Computed properties of Mo3Re (Pm-3n)

Mo3Re was built from W3Re (Pm-3n) by replacing W by Mo.

Method
We optimised the atoms and lattice with plane-wave PBEsol in VASP, keeping the symmetry. For comparison we relaxed it with the machine-learned potential SevenNet-0 and PBE (Quantum ESPRESSO).

Computing times, on virtual CPUs of a shared server
Method | k-points | One run
PBEsol (VASP) | 8×8×8 | not given
PBE (Quantum ESPRESSO) | 8×8×8 | 1.8 min on 6 CPUs
rSCAN (VASP) | 8×8×8 | not given
SevenNet-0 | n/a | under 1 s on 1 CPU
One run is the wall time to compute the 8-atom cell from scratch, at fixed geometry with those k-points, plus any analysis of its bands, orbitals and charges, which differs between methods.

The density of states is a broadened average over interpolated bands, and can be 20% or more from the value at the Fermi level itself.

Properties
Property | Method and value
Formation energy (eV/atom) | PBEsol gives 0.006, SevenNet-0 gives −0.101, PBE gives 0.004
Volume per atom (Å³) | PBEsol gives 15.31, SevenNet-0 gives 15.83, PBE gives 15.70
Bulk modulus (GPa) | SevenNet-0 gives 312
Density of states within 0.4 eV of E_F (states/eV per atom) | PBEsol gives 0.79, PBE gives 0.82

It has no band gap in PBEsol, and the states at the Fermi level are mainly Mo d and Re d.

Experiment
A sample of this composition has been made, with a cell that fits Im-3m (Sundar et al., 2018).

Stability
At 0 K, SevenNet-0 finds no imaginary vibration in a supercell of 64 atoms.

Structure
The crystal is cubic (Pm-3n). Its primitive cell in fractional coordinates:
a, b, c = 4.966, 4.966, 4.966 Å; α, β, γ = 90°, 90°, 90°
Mo 0.25 0 0.5
Mo 0.75 0 0.5
Mo 0.5 0.25 0
Mo 0.5 0.75 0
Mo 0 0.5 0.25
Mo 0 0.5 0.75
Re 0 0 0
Re 0.5 0.5 0.5